Ni3Ag6InSb (Cm)

Ni3Ag6InSb was built from Au3Ag6In2 (C2/m) by replacing Au by Ni, then replacing 50% of the In by Sb in an ordered pattern.

Method
Structure relaxed by PBEsol in our DFT code. Also run on that structure: r2SCAN (VASP). Relaxed separately: the hybrid HSE06 (our DFT code) and the machine-learned potential PET-OMat-S.

Computing times, on virtual CPUs of a shared AMD EPYC server
Method | k-points | One run
PBEsol (our DFT code) | 8×8×3 | 1.8 min on 1 CPU
r2SCAN (VASP) | 8×8×3 | not given
HSE06 (our DFT code) | 8×8×3 | 5.2 min on 8 CPUs
HSEsol (our DFT code) | 8×8×3 | 5.2 min on 8 CPUs
PET-OMat-S | n/a | under 1 s on 1 CPU
One run is the wall time to compute the 11-atom cell from scratch, at fixed geometry with those k-points, plus any analysis of its bands, orbitals and charges, which differs between methods.

The properties listed below are for a state with no moment on Ni. HSE06 tends to make a metal's bands too wide and its moments too large, so a GGA is often nearer to measurement. The density of states is a broadened average over interpolated bands, and can be 20% or more from the value at the Fermi level itself.

Structure
data_Ni3Ag6InSb
_symmetry_space_group_name_H-M 'Cm'
_symmetry_Int_Tables_number 8
_cell_length_a 8.66
_cell_length_b 4.013
_cell_length_c 10.419
_cell_angle_alpha 90
_cell_angle_beta 107.26
_cell_angle_gamma 90
loop_
_atom_site_label
_atom_site_fract_x
_atom_site_fract_y
_atom_site_fract_z
Ag1 0.7293 0 0.0916
Ag2 0.2725 0 0.9158
Ag3 0.63 0 0.4503
Ag4 0.3701 0 0.541
Ag5 0.5458 0 0.8267
Ag6 0.4564 0 0.178
Sb1 0.8113 0 0.7194
In1 0.1849 0 0.2729
Ni1 0.9972 0 0.996
Ni2 0.9122 0 0.366
Ni3 0.0904 0 0.6423

Properties
Property | PBEsol | HSE06 | PET-OMat-S | r2SCAN
Formation energy (eV/atom) | 0.102 | 0.115 | 0.109 | n/a
Volume per atom (Å³) | 15.72 | 16.36 | 16.59 | n/a
Bulk modulus (GPa) | n/a | n/a | 103 | n/a
Density of states within 0.4 eV of E_F (states/eV per atom) | 0.52 | 0.32 | n/a | 0.47

It has no band gap in PBEsol. It has none in HSE06 or HSEsol either.

Stability
At 0 K, PET-OMat-S finds no imaginary vibration in a supercell of 44 atoms. In PBEsol it is unstable against its elements.